Relaxed structures: TiCo3

Biaxial strain was applied to TiCo3 in the (110) plane. Positive strain is tensile. The atoms and the rest of the lattice relaxed, so that the only stress is the imposed one.

TiCo3 (Pm-3m), -3% biaxial strain in the (110) plane, spin-polarized, relaxed in PBEsol (GPAW):
{"group": "Cmmm", "cell": {"a": 4.878, "b": 5.085, "c": 3.449}, "sites": [["Co", "2b", 0, 0.5, 0], ["Co", "4f", 0.25, 0.25, 0.5], ["Ti", "2a", 0, 0, 0]]}

TiCo3 (Pm-3m), -3% biaxial strain in the (110) plane, spin-polarized, relaxed in LDA (VASP):
{"group": "Cmmm", "cell": {"a": 4.789, "b": 5.054, "c": 3.387}, "sites": [["Co", "2b", 0, 0.5, 0], ["Co", "4f", 0.25, 0.25, 0.5], ["Ti", "2a", 0, 0, 0]]}

TiCo3 (Pm-3m), -3% biaxial strain in the (110) plane, spin-polarized, relaxed in r2SCAN (VASP) (doubtful):
{"group": "Cmmm", "cell": {"a": 4.921, "b": 5.201, "c": 3.48}, "sites": [["Co", "2b", 0, 0.5, 0], ["Co", "4f", 0.25, 0.25, 0.5], ["Ti", "2a", 0, 0, 0]]}

TiCo3 (Pm-3m), -1.5% biaxial strain in the (110) plane, spin-polarized, relaxed in PBEsol (GPAW):
{"group": "Cmmm", "cell": {"a": 4.953, "b": 5.027, "c": 3.502}, "sites": [["Co", "2b", 0, 0.5, 0], ["Co", "4f", 0.25, 0.25, 0.5], ["Ti", "2a", 0, 0, 0]]}

TiCo3 (Pm-3m), -1.5% biaxial strain in the (110) plane, spin-polarized, relaxed in LDA (VASP):
{"group": "Cmmm", "cell": {"a": 4.863, "b": 4.992, "c": 3.439}, "sites": [["Co", "2b", 0, 0.5, 0], ["Co", "4f", 0.25, 0.25, 0.5], ["Ti", "2a", 0, 0, 0]]}

TiCo3 (Pm-3m), -1.5% biaxial strain in the (110) plane, spin-polarized, relaxed in r2SCAN (VASP) (doubtful):
{"group": "Cmmm", "cell": {"a": 4.997, "b": 5.133, "c": 3.534}, "sites": [["Co", "2b", 0, 0.5, 0], ["Co", "4f", 0.25, 0.25, 0.5], ["Ti", "2a", 0, 0, 0]]}

TiCo3 (Pm-3m), +1.5% biaxial strain in the (110) plane, spin-polarized, relaxed in PBEsol (GPAW):
{"group": "Cmmm", "cell": {"a": 4.981, "b": 5.104, "c": 3.609}, "sites": [["Co", "2b", 0, 0.5, 0], ["Co", "4f", 0.25, 0.25, 0.5], ["Ti", "2a", 0, 0, 0]]}

TiCo3 (Pm-3m), +1.5% biaxial strain in the (110) plane, spin-polarized, relaxed in LDA (VASP) (doubtful):
{"group": "Cmmm", "cell": {"a": 4.889, "b": 5.011, "c": 3.544}, "sites": [["Co", "2b", 0, 0.5, 0], ["Co", "4f", 0.25, 0.25, 0.5], ["Ti", "2a", 0, 0, 0]]}

TiCo3 (Pm-3m), +1.5% biaxial strain in the (110) plane, spin-polarized, relaxed in r2SCAN (VASP) (doubtful):
{"group": "Cmmm", "cell": {"a": 5.019, "b": 5.15, "c": 3.641}, "sites": [["Co", "2b", 0, 0.5, 0], ["Co", "4f", 0.25, 0.25, 0.5], ["Ti", "2a", 0, 0, 0]]}

TiCo3 (Pm-3m), +3% biaxial strain in the (110) plane, spin-polarized, relaxed in PBEsol (GPAW):
{"group": "Cmmm", "cell": {"a": 4.931, "b": 5.179, "c": 3.662}, "sites": [["Co", "2b", 0, 0.5, 0], ["Co", "4f", 0.25, 0.25, 0.5], ["Ti", "2a", 0, 0, 0]]}

TiCo3 (Pm-3m), +3% biaxial strain in the (110) plane, spin-polarized, relaxed in LDA (VASP) (doubtful):
{"group": "Cmmm", "cell": {"a": 4.845, "b": 5.086, "c": 3.596}, "sites": [["Co", "2b", 0, 0.5, 0], ["Co", "4f", 0.25, 0.25, 0.5], ["Ti", "2a", 0, 0, 0]]}

TiCo3 (Pm-3m), +3% biaxial strain in the (110) plane, spin-polarized, relaxed in r2SCAN (VASP) (doubtful):
{"group": "Cmmm", "cell": {"a": 4.971, "b": 5.226, "c": 3.695}, "sites": [["Co", "2b", 0, 0.5, 0], ["Co", "4f", 0.25, 0.25, 0.5], ["Ti", "2a", 0, 0, 0]]}

TiCo3 (Pm-3m), +3% biaxial strain in the (110) plane, other dimensions held, spin-polarized, relaxed in PBEsol (GPAW):
{"group": "Cmmm", "cell": {"a": 5.028, "b": 5.179, "c": 3.662}, "sites": [["Co", "2b", 0, 0.5, 0], ["Co", "4f", 0.25, 0.25, 0.5], ["Ti", "2a", 0, 0, 0]]}

TiCo3 (Pm-3m), +3% biaxial strain in the (110) plane, other dimensions held, spin-polarized, relaxed in LDA (VASP) (doubtful):
{"group": "Cmmm", "cell": {"a": 4.937, "b": 5.086, "c": 3.596}, "sites": [["Co", "2b", 0, 0.5, 0], ["Co", "4f", 0.25, 0.25, 0.5], ["Ti", "2a", 0, 0, 0]]}

TiCo3 (Pm-3m), +3% biaxial strain in the (110) plane, other dimensions held, spin-polarized, relaxed in r2SCAN (VASP) (doubtful):
{"group": "Cmmm", "cell": {"a": 5.074, "b": 5.226, "c": 3.695}, "sites": [["Co", "2b", 0, 0.5, 0], ["Co", "4f", 0.25, 0.25, 0.5], ["Ti", "2a", 0, 0, 0]]}
